Relaxed structures: Co2FeAl

A uniaxial stress strained Co2FeAl along [001]. Positive strain is tensile. The atoms and the rest of the lattice relaxed, so that the only stress is the imposed one.

Co2FeAl (Fm-3m), spin-polarized, relaxed in PBE (GPAW):
{"group": "Fm-3m", "cell": {"a": 5.711}, "sites": [["Al", "4b", 0, 0, 0.5], ["Co", "8c", 0.25, 0.25, 0.25], ["Fe", "4a", 0, 0, 0]]}

Co2FeAl (Fm-3m), +0.5% uniaxial strain along [001], spin-polarized, relaxed in PBE (GPAW):
{"group": "I4/mmm", "cell": {"a": 4.031, "c": 5.739}, "sites": [["Al", "2b", 0, 0, 0.5], ["Co", "4d", 0, 0.5, 0.25], ["Fe", "2a", 0, 0, 0]]}

Co2FeAl (Fm-3m), +1% uniaxial strain along [001], spin-polarized, relaxed in PBE (GPAW):
{"group": "I4/mmm", "cell": {"a": 4.023, "c": 5.768}, "sites": [["Al", "2b", 0, 0, 0.5], ["Co", "4d", 0, 0.5, 0.25], ["Fe", "2a", 0, 0, 0]]}

Co2FeAl (Fm-3m), +1.5% uniaxial strain along [001], spin-polarized, relaxed in PBE (GPAW):
{"group": "I4/mmm", "cell": {"a": 4.016, "c": 5.796}, "sites": [["Al", "2b", 0, 0, 0.5], ["Co", "4d", 0, 0.5, 0.25], ["Fe", "2a", 0, 0, 0]]}

Co2FeAl (Fm-3m), +1.5% uniaxial strain along [001], other dimensions held, spin-polarized, relaxed in PBE (GPAW):
{"group": "I4/mmm", "cell": {"a": 4.038, "c": 5.796}, "sites": [["Al", "2b", 0, 0, 0.5], ["Co", "4d", 0, 0.5, 0.25], ["Fe", "2a", 0, 0, 0]]}
